RbKScF5 (Pmmm)

This crystal was derived from RbKAlF5 (Pmmm) by replacing Al by Sc.

Method
The geometry is from r2SCAN (our DFT code, 500 eV cutoff) under symmetry constraints. Single-point runs followed with the hybrid HSE06 (our DFT code) and the hybrid HISS+SOC (our DFT code). Values from PBEsol (our DFT code) follow a separate relaxation.

Computing times, on virtual CPUs of a shared AMD EPYC server
Method | k-points | One run
r2SCAN (our DFT code) | 7×4×4 | 36 s on 1 CPU
PBEsol (our DFT code) | 7×4×4 | 19 s on 1 CPU
TM (VASP) | 7×4×4 | not given
HSE06 (our DFT code) | 4×3×2 | 40 s on 1 CPU
HISS+SOC (our DFT code) | 4×3×2 | 2.3 min on 2 CPUs
HSE06+BSE (VASP) | 5×3×3 | not given
One run is the wall time to compute the 8-atom cell from scratch, at fixed geometry with those k-points, plus any analysis of its bands, orbitals and charges, which differs between methods. The time of a method with +BSE in its name includes its semilocal bands and screening, but not the run whose gap it borrows.

A machine-learned potential finds that this structure, once disturbed, distorts and gains at least 22 meV per atom. HISS is a doubly range-separated hybrid on PBE, with exact exchange only at middle range.

Structure
The crystal is orthorhombic (Pmmm). Its primitive cell in extended XYZ format, in Å:
8
Lattice="0 4.0395 0 6.0733 0 0 0 0 -6.3387" pbc="T T T"
F 0 0 -3.169
F 1.412 2.02 -1.771
F 4.661 2.02 -4.568
F 4.661 2.02 -1.771
F 1.412 2.02 -4.568
Sc 0 2.02 -3.169
K 3.037 0 -3.169
Rb 0 0 0

Sc has 6 F at 1.99 to 2.02 Å.

Properties
Property | Method and value
Band gap (eV) | r2SCAN gives 7.21, HSE06 gives 8.45, PBEsol gives 6.45, HISS+SOC gives 9.53
Formation energy (eV/atom) | r2SCAN gives −3.647, PBEsol gives −3.391
Volume per atom (Å³) | r2SCAN gives 19.44, PBEsol gives 19.45
Mean static permittivity | r2SCAN gives 9.5
Harmonic-mean electron mass (m_e) | PBEsol gives 0.591
Long-wavelength refractive index | r2SCAN gives 1.39, PBEsol gives 1.41
Highest TO phonon at Γ (cm⁻¹) | r2SCAN gives 541, PBEsol gives 523

In r2SCAN the gap is nearly direct; the valence edge is mainly F p. Excitons were added by the Bethe-Salpeter equation (HSE06+BSE, in VASP), on PBEsol bands moved rigidly to the gap of HSE06. In tests, such excitons' binding energies lay up to 35% above those of published calculations. The ions are held still. In a polar crystal their screening weakens the real binding, at times severalfold if it is well under 1 eV. The equation's k-mesh and limited bands can put its refractive index 5% off, or 10% near the absorption edge. HSE06's gap is often 1 to 3 eV too narrow in a wide-gap crystal, and about 1 eV in a thin film, which puts the excitons too low by as much, and an index up to 15% too high. In HSE06+BSE, the lowest direct exciton's binding energy is 3.44 eV, the lowest bright exciton's energy is 5.66 eV and the mean refractive index at 589 nm is 1.50. The binding energy counts from the smallest direct gap, and that exciton is dark or weak.

Stability
At 0 K, r2SCAN finds no imaginary vibration at the zone centre, though PBEsol finds it unstable, with imaginary vibration at the zone centre (down to 34i cm⁻¹).